Relaxed structures: HfSSe

Sheets with different numbers of (100) layers were taken from layered HfSSe, stacked as in the bulk. Indices refer to the conventional cell of the ordered crystal (C2/m). On the hexagonal axes of the simpler crystal in which S and Se aren't told apart, (100) is of the type {0001}. Each sheet stands free in vacuum, and its atoms and in-plane lattice relaxed.

A sheet of HfSSe (C2/m), 1 layer, relaxed in PBE+D3(BJ) (VASP):
6
Lattice="3.6701 0 0 0 6.3427 0 0 0 16.2419" pbc="T T F"
Se 1.835 1.051 6.496
S 0 4.233 6.708
Hf 0 0 8.121
Hf 1.835 3.171 8.121
S 0 2.11 9.534
Se 1.835 5.292 9.746

A sheet of HfSSe (C2/m), 2 layers, relaxed in PBE+D3(BJ) (VASP):
12
Lattice="3.6629 0 0 0 6.3316 0 0 0 22.2054" pbc="T T F"
Se 1.831 1.053 6.471
S 0 4.217 6.693
Hf 1.831 3.16 8.11
Hf 0 6.33 8.096
S 0 2.097 9.527
Se 1.831 5.287 9.717
Se 0 4.118 12.489
S 1.831 0.975 12.678
Hf 1.831 3.074 14.109
Hf 0 6.245 14.096
S 1.831 5.187 15.513
Se 0 2.02 15.735

A sheet of HfSSe (C2/m), 3 layers, relaxed in PBE+D3(BJ) (VASP):
18
Lattice="3.6607 0 0 0 6.3282 0 0 0 28.1688" pbc="T T F"
Se 1.83 1.055 6.463
S 0 4.217 6.685
Hf 0 0 8.089
Hf 1.83 3.159 8.103
S 0 2.098 9.522
Se 1.83 5.286 9.71
Se 0 4.119 12.466
S 1.83 0.967 12.665
Hf 1.83 3.071 14.084
Hf 0 6.235 14.084
S 1.83 5.176 15.504
Se 0 2.024 15.703
Se 1.83 0.856 18.459
S 0 4.045 18.647
Hf 1.83 2.983 20.065
Hf 0 6.142 20.08
S 0 1.926 21.483
Se 1.83 5.088 21.706
